Relaxed structures: La2NSeF

In La2NSeF, a fraction x of the La atoms was replaced by Lu. Every composition used one cell of 10 atoms with 4 of these sites, and the atoms and the lattice relaxed.

La2NSeF (C2/m), relaxed in r2SCAN+SOC (our DFT code):
{"group": "C2/m", "cell": {"a": 13.561, "b": 4.073, "c": 9.866, "beta": 125.73}, "sites": [["F", "4i", 0.1541, 0, 0.9293], ["La", "4i", 0.0628, 0, 0.3286], ["La", "4i", 0.1585, 0.5, 0.0815], ["N", "4i", 0.039, 0.5, 0.1821], ["Se", "4i", 0.1837, 0.5, 0.6355]]}

La2NSeF (C2/m), relaxed in AM05 (SIESTA):
{"group": "C2/m", "cell": {"a": 13.58, "b": 4.075, "c": 9.855, "beta": 126.47}, "sites": [["F", "4i", 0.1524, 0, 0.9277], ["La", "4i", 0.0673, 0, 0.33], ["La", "4i", 0.1589, 0.5, 0.0812], ["N", "4i", 0.0409, 0.5, 0.1823], ["Se", "4i", 0.1853, 0.5, 0.6346]]}

La3LuN2Se2F2 (Cm), relaxed in PBEsol (our DFT code):
{"group": "Cm", "cell": {"a": 13.645, "b": 3.948, "c": 9.772, "beta": 127.98}, "sites": [["F", "2a", 0.155, 0, 0.9249], ["F", "2a", 0.3619, 0.5, 0.099], ["La", "2a", 0.1593, 0.5, 0.0845], ["La", "2a", 0.3411, 0, 0.92], ["La", "2a", 0.4306, 0.5, 0.6669], ["Lu", "2a", 0.0754, 0, 0.3207], ["N", "2a", 0.0431, 0.5, 0.1852], ["N", "2a", 0.4564, 0, 0.8182], ["Se", "2a", 0.1739, 0.5, 0.6124], ["Se", "2a", 0.3034, 0, 0.3683]]}

La3LuN2Se2F2 (Cm), relaxed in r2SCAN+SOC (our DFT code):
{"group": "Cm", "cell": {"a": 13.732, "b": 3.977, "c": 9.838, "beta": 127.54}, "sites": [["F", "2a", 0.1568, 0, 0.9267], ["F", "2a", 0.362, 0.5, 0.0994], ["La", "2a", 0.1591, 0.5, 0.0843], ["La", "2a", 0.3421, 0, 0.9202], ["La", "2a", 0.434, 0.5, 0.6673], ["Lu", "2a", 0.0738, 0, 0.3194], ["N", "2a", 0.0419, 0.5, 0.1844], ["N", "2a", 0.4579, 0, 0.8182], ["Se", "2a", 0.1705, 0.5, 0.6124], ["Se", "2a", 0.3019, 0, 0.3676]]}

LaLuNSeF (C2/m), relaxed in PBEsol (our DFT code):
{"group": "C2/m", "cell": {"a": 13.914, "b": 3.833, "c": 9.987, "beta": 131.66}, "sites": [["F", "4i", 0.138, 0, 0.8985], ["La", "4i", 0.1626, 0.5, 0.0879], ["Lu", "4i", 0.0839, 0, 0.3227], ["N", "4i", 0.0487, 0.5, 0.1822], ["Se", "4i", 0.178, 0.5, 0.6022]]}

LaLuNSeF (C2/m), relaxed in r2SCAN+SOC (our DFT code):
{"group": "C2/m", "cell": {"a": 14.024, "b": 3.859, "c": 10.081, "beta": 131.53}, "sites": [["F", "4i", 0.138, 0, 0.8978], ["La", "4i", 0.1622, 0.5, 0.0875], ["Lu", "4i", 0.0831, 0, 0.3217], ["N", "4i", 0.0478, 0.5, 0.1816], ["Se", "4i", 0.1781, 0.5, 0.6016]]}

LaLuNSeF (C2/m), relaxed in AM05 (SIESTA):
{"group": "C2/m", "cell": {"a": 14.041, "b": 3.854, "c": 10.069, "beta": 131.95}, "sites": [["F", "4i", 0.1377, 0, 0.8999], ["La", "4i", 0.1624, 0.5, 0.0878], ["Lu", "4i", 0.0859, 0, 0.3232], ["N", "4i", 0.0495, 0.5, 0.1826], ["Se", "4i", 0.1778, 0.5, 0.6007]]}

LaLu3N2Se2F2 (Cm), relaxed in PBEsol (our DFT code):
{"group": "Cm", "cell": {"a": 13.178, "b": 3.78, "c": 9.478, "beta": 128.56}, "sites": [["F", "2a", 0.1492, 0, 0.933], ["F", "2a", 0.3522, 0.5, 0.1031], ["La", "2a", 0.3384, 0, 0.9166], ["Lu", "2a", 0.0814, 0, 0.324], ["Lu", "2a", 0.1542, 0.5, 0.0784], ["Lu", "2a", 0.4237, 0.5, 0.6698], ["N", "2a", 0.0477, 0.5, 0.181], ["N", "2a", 0.4594, 0, 0.8138], ["Se", "2a", 0.1779, 0.5, 0.6093], ["Se", "2a", 0.316, 0, 0.3711]]}

LaLu3N2Se2F2 (Cm), relaxed in r2SCAN+SOC (our DFT code):
{"group": "Cm", "cell": {"a": 13.261, "b": 3.802, "c": 9.551, "beta": 128.39}, "sites": [["F", "2a", 0.15, 0, 0.9353], ["F", "2a", 0.3511, 0.5, 0.1026], ["La", "2a", 0.3388, 0, 0.9169], ["Lu", "2a", 0.0807, 0, 0.3227], ["Lu", "2a", 0.1541, 0.5, 0.0779], ["Lu", "2a", 0.4247, 0.5, 0.6709], ["N", "2a", 0.047, 0.5, 0.1798], ["N", "2a", 0.4608, 0, 0.8144], ["Se", "2a", 0.1775, 0.5, 0.6086], ["Se", "2a", 0.3153, 0, 0.371]]}

Lu2NSeF (C2/m), relaxed in PBEsol (our DFT code):
{"group": "C2/m", "cell": {"a": 12.445, "b": 3.722, "c": 9.021, "beta": 125.5}, "sites": [["F", "4i", 0.1567, 0, 0.9288], ["Lu", "4i", 0.0711, 0, 0.3307], ["Lu", "4i", 0.1538, 0.5, 0.0753], ["N", "4i", 0.04, 0.5, 0.1847], ["Se", "4i", 0.1819, 0.5, 0.6353]]}

Lu2NSeF (C2/m), relaxed in r2SCAN+SOC (our DFT code):
{"group": "C2/m", "cell": {"a": 12.516, "b": 3.741, "c": 9.082, "beta": 125.39}, "sites": [["F", "4i", 0.1575, 0, 0.9303], ["Lu", "4i", 0.0706, 0, 0.3292], ["Lu", "4i", 0.1536, 0.5, 0.0748], ["N", "4i", 0.0393, 0.5, 0.1835], ["Se", "4i", 0.1823, 0.5, 0.6354]]}

Lu2NSeF (C2/m), relaxed in AM05 (SIESTA):
{"group": "C2/m", "cell": {"a": 12.541, "b": 3.736, "c": 9.06, "beta": 125.78}, "sites": [["F", "4i", 0.1563, 0, 0.928], ["Lu", "4i", 0.074, 0, 0.3317], ["Lu", "4i", 0.1533, 0.5, 0.0749], ["N", "4i", 0.0407, 0.5, 0.1848], ["Se", "4i", 0.1822, 0.5, 0.6355]]}
